Relaxed structures: InSnO3

Biaxial strain was applied to InSnO3 in the (0001) plane. Positive strain is tensile. Indices refer to the conventional cell of the ordered crystal (P-31m). The atoms and the rest of the lattice relaxed, so that the only stress is the imposed one.

InSnO3 (P-31m), relaxed in PBEsol (GPAW):
{"group": "P-31m", "cell": {"a": 5.484, "c": 6.542}, "sites": [["In", "2c", "1/3", "2/3", 0], ["O", "6k", 0, 0.3387, 0.1796], ["Sn", "2e", 0, 0, 0.2859]]}

InSnO3 (P-31m), relaxed in r2SCAN+rVV10 (VASP):
{"group": "P-31m", "cell": {"a": 5.474, "c": 6.565}, "sites": [["In", "2c", "1/3", "2/3", 0], ["O", "6k", 0, 0.3376, 0.1791], ["Sn", "2e", 0, 0, 0.2874]]}

InSnO3 (P-31m), relaxed in PBEsol+D3 (SIESTA):
{"group": "P-31m", "cell": {"a": 5.534, "c": 6.494}, "sites": [["In", "2c", "1/3", "2/3", 0], ["O", "6k", 0, 0.3432, 0.1836], ["Sn", "2e", 0, 0, 0.286]]}

InSnO3 (P-31m), -0.8% biaxial strain in the (0001) plane, relaxed in r2SCAN (VASP):
{"group": "P-31m", "cell": {"a": 5.446, "c": 6.645}, "sites": [["In", "2c", "1/3", "2/3", 0], ["O", "6k", 0, 0.3379, 0.1789], ["Sn", "2e", 0, 0, 0.2892]]}

InSnO3 (P-31m), -0.8% biaxial strain in the (0001) plane, relaxed in PBEsol (GPAW):
{"group": "P-31m", "cell": {"a": 5.44, "c": 6.595}, "sites": [["In", "2c", "1/3", "2/3", 0], ["O", "6k", 0, 0.3397, 0.1804], ["Sn", "2e", 0, 0, 0.2878]]}

InSnO3 (P-31m), -0.8% biaxial strain in the (0001) plane, relaxed in r2SCAN+rVV10 (VASP):
{"group": "P-31m", "cell": {"a": 5.43, "c": 6.618}, "sites": [["In", "2c", "1/3", "2/3", 0], ["O", "6k", 0, 0.3385, 0.1799], ["Sn", "2e", 0, 0, 0.2891]]}

InSnO3 (P-31m), -0.8% biaxial strain in the (0001) plane, relaxed in PBEsol+D3 (SIESTA):
{"group": "P-31m", "cell": {"a": 5.49, "c": 6.55}, "sites": [["In", "2c", "1/3", "2/3", 0], ["O", "6k", 0, 0.3444, 0.1844], ["Sn", "2e", 0, 0, 0.2878]]}

InSnO3 (P-31m), -1.6% biaxial strain in the (0001) plane, relaxed in r2SCAN (VASP):
{"group": "P-31m", "cell": {"a": 5.402, "c": 6.698}, "sites": [["In", "2c", "1/3", "2/3", 0], ["O", "6k", 0, 0.3389, 0.1797], ["Sn", "2e", 0, 0, 0.291]]}

InSnO3 (P-31m), -1.6% biaxial strain in the (0001) plane, relaxed in PBEsol (GPAW):
{"group": "P-31m", "cell": {"a": 5.396, "c": 6.65}, "sites": [["In", "2c", "1/3", "2/3", 0], ["O", "6k", 0, 0.3407, 0.1812], ["Sn", "2e", 0, 0, 0.2897]]}

InSnO3 (P-31m), -1.6% biaxial strain in the (0001) plane, relaxed in r2SCAN+rVV10 (VASP):
{"group": "P-31m", "cell": {"a": 5.387, "c": 6.672}, "sites": [["In", "2c", "1/3", "2/3", 0], ["O", "6k", 0, 0.3395, 0.1806], ["Sn", "2e", 0, 0, 0.2909]]}

InSnO3 (P-31m), -1.6% biaxial strain in the (0001) plane, relaxed in PBEsol+D3 (SIESTA):
{"group": "P-31m", "cell": {"a": 5.445, "c": 6.607}, "sites": [["In", "2c", "1/3", "2/3", 0], ["O", "6k", 0, 0.3456, 0.1853], ["Sn", "2e", 0, 0, 0.2897]]}

InSnO3 (P-31m), -2.4% biaxial strain in the (0001) plane, relaxed in r2SCAN (VASP):
{"group": "P-31m", "cell": {"a": 5.358, "c": 6.751}, "sites": [["In", "2c", "1/3", "2/3", 0], ["O", "6k", 0, 0.3399, 0.1804], ["Sn", "2e", 0, 0, 0.2927]]}

InSnO3 (P-31m), -2.4% biaxial strain in the (0001) plane, relaxed in PBEsol (GPAW):
{"group": "P-31m", "cell": {"a": 5.352, "c": 6.704}, "sites": [["In", "2c", "1/3", "2/3", 0], ["O", "6k", 0, 0.3418, 0.1821], ["Sn", "2e", 0, 0, 0.2915]]}

InSnO3 (P-31m), -2.4% biaxial strain in the (0001) plane, relaxed in r2SCAN+rVV10 (VASP):
{"group": "P-31m", "cell": {"a": 5.343, "c": 6.726}, "sites": [["In", "2c", "1/3", "2/3", 0], ["O", "6k", 0, 0.3405, 0.1814], ["Sn", "2e", 0, 0, 0.2926]]}

InSnO3 (P-31m), -2.4% biaxial strain in the (0001) plane, relaxed in PBEsol+D3 (SIESTA):
{"group": "P-31m", "cell": {"a": 5.401, "c": 6.663}, "sites": [["In", "2c", "1/3", "2/3", 0], ["O", "6k", 0, 0.3469, 0.1862], ["Sn", "2e", 0, 0, 0.2916]]}

InSnO3 (P-31m), -2.4% biaxial strain in the (0001) plane, other dimensions held, relaxed in r2SCAN (VASP):
{"group": "P-31m", "cell": {"a": 5.358, "c": 6.592}, "sites": [["In", "2c", "1/3", "2/3", 0], ["O", "6k", 0, 0.3412, 0.1832], ["Sn", "2e", 0, 0, 0.2929]]}

InSnO3 (P-31m), -2.4% biaxial strain in the (0001) plane, other dimensions held, relaxed in PBEsol (GPAW):
{"group": "P-31m", "cell": {"a": 5.352, "c": 6.542}, "sites": [["In", "2c", "1/3", "2/3", 0], ["O", "6k", 0, 0.3432, 0.185], ["Sn", "2e", 0, 0, 0.2916]]}

InSnO3 (P-31m), -2.4% biaxial strain in the (0001) plane, other dimensions held, relaxed in r2SCAN+rVV10 (VASP):
{"group": "P-31m", "cell": {"a": 5.343, "c": 6.565}, "sites": [["In", "2c", "1/3", "2/3", 0], ["O", "6k", 0, 0.342, 0.1842], ["Sn", "2e", 0, 0, 0.2927]]}

InSnO3 (P-31m), -2.4% biaxial strain in the (0001) plane, other dimensions held, relaxed in PBEsol+D3 (SIESTA):
{"group": "P-31m", "cell": {"a": 5.401, "c": 6.494}, "sites": [["In", "2c", "1/3", "2/3", 0], ["O", "6k", 0, 0.3483, 0.1895], ["Sn", "2e", 0, 0, 0.2912]]}
